Relaxed structures: TaCrMoC3

In strained TaCrMoC3, one C atom in 12 (next to 3 Cr and 3 Mo) was replaced by B or N. All runs used one cell of 24 atoms, in which the atoms and the lattice normal to the strained plane relaxed.

TaCrMoC3 (P3m1), under +1% of biaxial strain in the (0001) plane, spin-polarized, relaxed in PBE:
{"group": "P3m1", "cell": {"a": 3.124, "c": 7.28}, "sites": [["C", "1a", 0, 0, 0.8482], ["C", "1b", "1/3", "2/3", 0.5033], ["C", "1c", "2/3", "1/3", 0.1522], ["Cr", "1b", "1/3", "2/3", 0.9942], ["Mo", "1c", "2/3", "1/3", 0.6778], ["Ta", "1a", 0, 0, 0.3243]]}

B substituting for C (next to 3 Cr and 3 Mo) in TaCrMoC3 (P3m1), under +1% of biaxial strain in the (0001) plane, 1 in 12, spin-polarized, relaxed in PBE:
{"group": "P3m1", "cell": {"a": 6.249, "c": 7.271}, "sites": [["B", "1a", 0, 0, 0.1205], ["C", "1b", "1/3", "2/3", 0.8413], ["C", "1c", "2/3", "1/3", 0.4921], ["C", "3d", 0.1635, 0.327, 0.4996], ["C", "3d", 0.34, 0.17, 0.8535], ["C", "3d", 0.5006, 0.0012, 0.1563], ["Cr", "1c", "2/3", "1/3", 0.9757], ["Cr", "3d", 0.189, 0.378, 0.0119], ["Mo", "1b", "1/3", "2/3", 0.3244], ["Mo", "3d", 0.3204, 0.1602, 0.3225], ["Ta", "1a", 0, 0, 0.6999], ["Ta", "3d", 0.0025, 0.5012, 0.6717]]}

N substituting for C (next to 3 Cr and 3 Mo) in TaCrMoC3 (P3m1), under +1% of biaxial strain in the (0001) plane, 1 in 12, spin-polarized, relaxed in PBE:
{"group": "P3m1", "cell": {"a": 6.249, "c": 7.323}, "sites": [["C", "1b", "1/3", "2/3", 0.8475], ["C", "1c", "2/3", "1/3", 0.5067], ["C", "3d", 0.0007, 0.5003, 0.1492], ["C", "3d", 0.1666, 0.3332, 0.4942], ["C", "3d", 0.3311, 0.1656, 0.8474], ["Cr", "1c", "2/3", "1/3", 0.0113], ["Cr", "3d", 0.1663, 0.3327, 0.9984], ["Mo", "1b", "1/3", "2/3", 0.3247], ["Mo", "3d", 0.3605, 0.1802, 0.3252], ["N", "1a", 0, 0, 0.1688], ["Ta", "1a", 0, 0, 0.6688], ["Ta", "3d", 0.501, 0.002, 0.6761]]}
